Relaxed structures: Mg2Zn3S5

Films of Mg2Zn3S5 with (100) faces were cut to different thicknesses. Each has the bulk's composition, and bare surfaces. Indices refer to the conventional cell of the ordered crystal (I-4m2). On the cubic axes of the simpler crystal in which Mg and Zn aren't told apart, (100) is of the type {110}. The in-plane lattice was held at the bulk's, and all atoms relaxed.

Mg2Zn3S5 (I-4m2), relaxed in r2SCAN+D3(BJ):
{"group": "I-4m2", "cell": {"a": 3.862, "c": 27.448}, "sites": [["Mg", "4e", 0, 0, 0.3989], ["S", "2c", 0, 0.5, 0.25], ["S", "4f", 0, 0.5, 0.0481], ["S", "4f", 0, 0.5, 0.6542], ["Zn", "2a", 0, 0, 0], ["Zn", "4e", 0, 0, 0.2022]]}

The (100) surface of Mg2Zn3S5 (I-4m2), 3.9 Å film, relaxed in HSE06:
20
Lattice="3.899 0 0 0 27.6705 0 0 0 14.9307" pbc="T T F"
S 0 1.489 6.268
S 0 23.641 6.299
S 0 7.194 6.383
S 0 12.73 6.4
S 0 18.278 6.475
Mg 1.95 2.516 7.077
Mg 1.95 24.655 7.123
Zn 1.95 8.083 7.189
Zn 1.95 13.626 7.188
Zn 1.95 19.222 7.187
Zn 0 5.387 7.744
Zn 0 21.918 7.742
Zn 0 27.461 7.742
Mg 0 10.82 7.807
Mg 0 16.351 7.854
S 1.95 4.443 8.455
S 1.95 21.029 8.547
S 1.95 26.566 8.531
S 1.95 9.806 8.632
S 1.95 15.324 8.663

The (100) surface of Mg2Zn3S5 (I-4m2), 3.9 Å film, relaxed in PBEsol:
20
Lattice="3.8614 0 0 0 27.501 0 0 0 14.9307" pbc="T T F"
S 0 1.464 6.261
S 0 23.483 6.306
S 0 7.141 6.379
S 0 12.685 6.361
S 0 18.192 6.444
Mg 1.931 2.491 7.128
Zn 1.931 8.019 7.2
Zn 1.931 13.546 7.19
Zn 1.931 19.111 7.187
Mg 1.931 24.498 7.186
Zn 0 5.36 7.743
Mg 0 10.748 7.745
Zn 0 21.77 7.731
Zn 0 27.297 7.74
Mg 0 16.241 7.803
S 1.931 4.441 8.487
S 1.931 9.733 8.625
S 1.931 20.892 8.552
S 1.931 26.435 8.569
S 1.931 15.214 8.67

The (100) surface of Mg2Zn3S5 (I-4m2), 3.9 Å film, relaxed in r2SCAN:
20
Lattice="3.8818 0 0 0 27.5804 0 0 0 14.9307" pbc="T T F"
S 0 1.477 6.274
S 0 23.552 6.309
S 0 7.166 6.381
S 0 12.704 6.386
S 0 18.238 6.466
Mg 1.941 2.507 7.1
Zn 1.941 8.044 7.192
Zn 1.941 13.583 7.185
Zn 1.941 19.168 7.185
Mg 1.941 24.568 7.152
Zn 0 5.378 7.746
Zn 0 21.835 7.739
Zn 0 27.373 7.746
Mg 0 10.778 7.779
Mg 0 16.297 7.831
S 1.941 4.448 8.465
S 1.941 20.957 8.55
S 1.941 26.494 8.544
S 1.941 9.762 8.622
S 1.941 15.267 8.657

The (100) surface of Mg2Zn3S5 (I-4m2), 3.9 Å film, relaxed in r2SCAN+D3(BJ):
20
Lattice="3.8622 0 0 0 27.4451 0 0 0 14.9307" pbc="T T F"
S 0 1.467 6.25
S 0 23.416 6.267
S 0 7.147 6.354
S 0 12.624 6.402
S 0 18.157 6.471
Mg 1.931 2.5 7.087
Mg 1.931 24.437 7.118
Zn 1.931 8.015 7.191
Zn 1.931 13.511 7.206
Zn 1.931 19.091 7.201
Zn 0 5.368 7.73
Zn 0 21.737 7.74
Zn 0 27.233 7.725
Mg 0 10.715 7.813
Mg 0 16.223 7.844
S 1.931 4.434 8.459
S 1.931 26.347 8.529
S 1.931 20.869 8.577
S 1.931 9.693 8.664
S 1.931 15.19 8.681

The (100) surface of Mg2Zn3S5 (I-4m2), 5.8 Å film, relaxed in HSE06:
30
Lattice="3.899 0 0 0 27.6705 0 0 0 16.8614" pbc="T T F"
S 0 1.343 6.376
S 0 6.9 6.405
S 0 12.543 6.389
S 0 18.182 6.385
S 0 23.501 6.384
Mg 1.95 2.583 6.731
Mg 1.95 24.748 6.736
Zn 1.95 7.981 6.859
Zn 1.95 13.624 6.859
Zn 1.95 19.266 6.853
Zn 0 0.173 8.431
S 1.95 4.318 8.431
Zn 0 5.675 8.431
S 1.95 9.683 8.431
Mg 0 11.18 8.431
S 1.95 15.327 8.431
Mg 0 16.827 8.431
S 1.95 20.959 8.431
Zn 0 22.339 8.431
S 1.95 26.481 8.431
Zn 1.95 7.981 10.003
Zn 1.95 13.624 10.002
Zn 1.95 19.266 10.008
Mg 1.95 2.583 10.131
Mg 1.95 24.748 10.126
S 0 1.343 10.485
S 0 6.9 10.457
S 0 12.543 10.472
S 0 18.182 10.477
S 0 23.501 10.477

The (100) surface of Mg2Zn3S5 (I-4m2), 5.8 Å film, relaxed in PBEsol:
30
Lattice="3.8614 0 0 0 27.501 0 0 0 16.8614" pbc="T T F"
S 0 1.299 6.37
S 0 6.832 6.409
S 0 12.47 6.385
S 0 18.104 6.382
S 0 23.33 6.381
Mg 1.931 2.565 6.746
Mg 1.931 24.604 6.752
Zn 1.931 7.892 6.906
Zn 1.931 13.523 6.911
Zn 1.931 19.161 6.906
Zn 0 0.198 8.431
S 1.931 4.314 8.431
Zn 0 5.653 8.431
S 1.931 9.6 8.431
Mg 0 11.116 8.431
S 1.931 15.238 8.431
Mg 0 16.758 8.431
S 1.931 20.867 8.431
Zn 0 22.231 8.431
S 1.931 26.353 8.431
Zn 1.931 7.892 9.956
Zn 1.931 13.523 9.95
Zn 1.931 19.161 9.956
Mg 1.931 2.565 10.116
Mg 1.931 24.604 10.109
S 0 1.299 10.491
S 0 6.832 10.452
S 0 12.47 10.476
S 0 18.104 10.479
S 0 23.33 10.48

The (100) surface of Mg2Zn3S5 (I-4m2), 5.8 Å film, relaxed in r2SCAN:
30
Lattice="3.8818 0 0 0 27.5804 0 0 0 16.8614" pbc="T T F"
S 0 1.322 6.376
S 0 6.863 6.41
S 0 12.509 6.395
S 0 18.149 6.388
S 0 23.414 6.384
Mg 1.941 2.574 6.727
Mg 1.941 24.674 6.732
Zn 1.941 7.928 6.885
Zn 1.941 13.571 6.889
Zn 1.941 19.216 6.88
Zn 0 0.178 8.431
S 1.941 4.308 8.431
Zn 0 5.655 8.431
S 1.941 9.633 8.431
Mg 0 11.137 8.431
S 1.941 15.282 8.431
Mg 0 16.789 8.431
S 1.941 20.912 8.431
Zn 0 22.282 8.431
S 1.941 26.405 8.431
Zn 1.941 7.928 9.976
Zn 1.941 13.571 9.973
Zn 1.941 19.216 9.982
Mg 1.941 2.574 10.134
Mg 1.941 24.674 10.13
S 0 1.322 10.485
S 0 6.863 10.451
S 0 12.509 10.467
S 0 18.149 10.473
S 0 23.414 10.477

The (100) surface of Mg2Zn3S5 (I-4m2), 5.8 Å film, relaxed in r2SCAN+D3(BJ):
30
Lattice="3.8622 0 0 0 27.4451 0 0 0 16.8614" pbc="T T F"
S 0 1.309 6.369
S 0 6.821 6.403
S 0 12.438 6.388
S 0 18.052 6.382
S 0 23.294 6.378
Mg 1.931 2.567 6.723
Mg 1.931 24.56 6.729
Zn 1.931 7.891 6.882
Zn 1.931 13.507 6.887
Zn 1.931 19.125 6.878
Zn 0 0.186 8.431
S 1.931 4.286 8.431
Zn 0 5.633 8.431
S 1.931 9.585 8.431
Mg 0 11.087 8.431
S 1.931 15.207 8.431
Mg 0 16.713 8.431
S 1.931 20.811 8.431
Zn 0 22.181 8.431
S 1.931 26.277 8.431
Zn 1.931 7.891 9.979
Zn 1.931 13.507 9.975
Zn 1.931 19.125 9.984
Mg 1.931 2.567 10.138
Mg 1.931 24.56 10.133
S 0 1.309 10.492
S 0 6.821 10.458
S 0 12.438 10.473
S 0 18.052 10.479
S 0 23.294 10.483

The (100) surface of Mg2Zn3S5 (I-4m2), 7.7 Å film, relaxed in HSE06:
40
Lattice="3.899 0 0 0 27.6705 0 0 0 18.7921" pbc="T T F"
S 0 12.577 6.228
S 0 18.239 6.244
S 0 6.869 6.422
S 0 23.506 6.388
S 0 1.289 6.454
Zn 1.95 13.598 6.816
Zn 1.95 19.253 6.841
Mg 1.95 24.7 6.921
Mg 1.95 2.496 6.959
Zn 1.95 7.919 6.965
Mg 0 11.132 8.172
Mg 0 16.755 8.155
Zn 0 22.227 8.301
Zn 0 0.093 8.432
Zn 0 5.637 8.394
S 1.95 9.683 8.427
S 1.95 15.299 8.364
S 1.95 20.885 8.461
S 1.95 4.294 8.553
S 1.95 26.42 8.6
S 0 12.585 10.192
S 0 18.13 10.239
S 0 7.049 10.331
S 0 1.464 10.428
Zn 1.95 13.928 10.36
Zn 1.95 19.472 10.398
S 0 23.519 10.365
Zn 1.95 8.391 10.491
Mg 1.95 2.919 10.638
Mg 1.95 24.967 10.62
Mg 0 16.332 11.833
Zn 0 21.754 11.827
Mg 0 10.864 11.871
Zn 0 5.418 11.951
Zn 0 27.433 11.976
S 1.95 15.124 12.338
S 1.95 9.671 12.404
S 1.95 20.704 12.371
S 1.95 4.404 12.548
S 1.95 26.412 12.565

The (100) surface of Mg2Zn3S5 (I-4m2), 7.7 Å film, relaxed in PBEsol:
40
Lattice="3.8614 0 0 0 27.501 0 0 0 18.7921" pbc="T T F"
S 0 12.535 6.24
S 0 18.152 6.244
S 0 1.243 6.442
S 0 6.832 6.443
S 0 23.306 6.379
Zn 1.931 13.518 6.888
Zn 1.931 19.134 6.891
Mg 1.931 2.461 7.006
Zn 1.931 7.854 7.032
Mg 1.931 24.515 6.96
Mg 0 11.076 8.174
Mg 0 16.677 8.161
Zn 0 22.085 8.301
Zn 0 0.092 8.417
Zn 0 5.622 8.404
S 1.931 15.208 8.412
S 1.931 9.614 8.462
S 1.931 20.763 8.476
S 1.931 4.3 8.557
S 1.931 26.272 8.603
S 0 12.522 10.189
S 0 18.051 10.235
S 0 7.012 10.316
S 0 23.365 10.33
S 0 1.457 10.38
Zn 1.931 13.842 10.375
Zn 1.931 19.373 10.388
Zn 1.931 8.334 10.491
Mg 1.931 2.926 10.631
Mg 1.931 24.827 10.618
Mg 0 10.764 11.832
Mg 0 16.212 11.786
Zn 0 21.604 11.76
Zn 0 5.383 11.901
Zn 0 27.269 11.904
S 1.931 20.582 12.349
S 1.931 9.556 12.413
S 1.931 14.994 12.35
S 1.931 4.401 12.548
S 1.931 26.286 12.552

The (100) surface of Mg2Zn3S5 (I-4m2), 7.7 Å film, relaxed in r2SCAN:
40
Lattice="3.8818 0 0 0 27.5804 0 0 0 18.7921" pbc="T T F"
S 0 12.553 6.238
S 0 18.2 6.253
S 0 6.845 6.432
S 0 23.403 6.39
S 0 1.267 6.453
Zn 1.941 13.552 6.847
Zn 1.941 19.195 6.866
Mg 1.941 24.611 6.921
Mg 1.941 2.487 6.961
Zn 1.941 7.877 6.996
Mg 0 11.097 8.175
Mg 0 16.71 8.16
Zn 0 22.153 8.307
Zn 0 0.093 8.43
Zn 0 5.627 8.401
S 1.941 9.643 8.434
S 1.941 15.249 8.379
S 1.941 4.293 8.55
S 1.941 20.821 8.47
S 1.941 26.337 8.597
S 0 12.547 10.195
S 0 18.083 10.243
S 0 7.031 10.322
S 0 1.459 10.413
Zn 1.941 13.883 10.362
Zn 1.941 19.417 10.391
S 0 23.433 10.358
Zn 1.941 8.362 10.485
Mg 1.941 2.92 10.632
Mg 1.941 24.888 10.617
Mg 0 16.278 11.832
Zn 0 21.667 11.796
Zn 0 5.405 11.926
Mg 0 10.821 11.871
Zn 0 27.343 11.945
S 1.941 15.058 12.339
S 1.941 9.613 12.402
S 1.941 20.636 12.36
S 1.941 4.409 12.54
S 1.941 26.343 12.554

The (100) surface of Mg2Zn3S5 (I-4m2), 7.7 Å film, relaxed in r2SCAN+D3(BJ):
40
Lattice="3.8622 0 0 0 27.4451 0 0 0 18.7921" pbc="T T F"
S 0 12.485 6.227
S 0 18.112 6.241
S 0 6.797 6.429
S 0 23.288 6.387
S 0 1.25 6.456
Zn 1.931 13.487 6.845
Zn 1.931 19.109 6.866
Mg 1.931 24.5 6.927
Mg 1.931 2.475 6.971
Zn 1.931 7.832 6.999
Mg 0 11.044 8.167
Mg 0 16.634 8.15
Zn 0 22.053 8.309
Zn 0 0.096 8.441
Zn 0 5.6 8.406
S 1.931 9.594 8.435
S 1.931 15.177 8.376
S 1.931 20.722 8.474
S 1.931 4.268 8.562
S 1.931 26.207 8.613
S 0 12.484 10.179
S 0 17.991 10.23
S 0 6.999 10.318
S 0 1.454 10.416
Zn 1.931 13.818 10.351
Zn 1.931 19.323 10.386
S 0 23.316 10.357
Zn 1.931 8.33 10.483
Mg 1.931 2.912 10.642
Mg 1.931 24.766 10.625
Mg 0 16.197 11.821
Zn 0 21.555 11.793
Zn 0 5.387 11.927
Mg 0 10.778 11.865
Zn 0 27.21 11.947
S 1.931 14.973 12.336
S 1.931 9.566 12.405
S 1.931 20.519 12.363
S 1.931 4.389 12.551
S 1.931 26.207 12.566
